Tetragonal Ti4Ru3Al from first principles

Ti4Ru3Al was built from Ta4Ru3Al (P4/mmm; itself made from TaRu by substitution) by replacing Ta by Ti.

How was it computed?
The geometry is from PBEsol (420 eV cutoff) under symmetry constraints. Values from the hybrid HSE06 and the machine-learned potential PET-OMAD-S follow a separate relaxation.

Computing times, on virtual CPUs of a shared AMD EPYC server
Method | k-points | One run
PBEsol | 12×12×3 | 26 s on 1 CPU
r2SCAN | 12×12×3 | 44 s on 1 CPU
HSE06 | 10×10×3 | 38 s on 6 CPUs
HISS | 10×10×3 | 39 s on 6 CPUs
PET-OMAD-S | n/a | under 1 s on 1 CPU
One run is the wall time to compute the 8-atom cell from scratch, at fixed geometry with those k-points, plus any analysis of its bands, orbitals and charges, which differs between methods.

The resistivity is only the part that phonons cause in a perfect, ordered crystal, by the Boltzmann equation with harmonic phonons and no thermal expansion. In tests, half of 74 compounds measured 1.1 to 2 times r2SCAN's value, or 1.2 to 2.1 times PBEsol's, in part from their defects. A quarter measured more, carbides often several times as much, and a few about a third less than was computed. The mean over directions is the inverse of the mean conductivity, and is near a polycrystal's value. HSE06 tends to make a metal's bands too wide and its moments too large, so a GGA is often nearer to measurement.

Where are the atoms?
The crystal is tetragonal (P4/mmm). Its primitive cell in POSCAR format:
Ti4Ru3Al
1.0
3.0693 0 0
0 3.0693 0
0 0 12.3062
Al Ru Ti
1 3 4
Direct
0 0 0.5
0 0 0
0 0 0.247
0 0 0.753
0.5 0.5 0.122
0.5 0.5 0.3645
0.5 0.5 0.6355
0.5 0.5 0.878

What does the calculation predict?
Property | PBEsol | HSE06 | PET-OMAD-S
Formation energy (eV/atom) | −0.638 | −0.810 | −0.618
Volume per atom (Å³) | 14.49 | 14.58 | 14.48
Resistivity from phonons at 300 K (mean over directions), in μΩ cm | 58.8 | n/a | n/a
Bulk modulus (GPa) | 192 | n/a | 172

It has no band gap in PBEsol, and the states at the Fermi level are mainly Ti d. It has none in HSE06 or HISS either.

What is known of its stability?
At 0 K, PBEsol finds no imaginary vibration in a supercell of 256 atoms.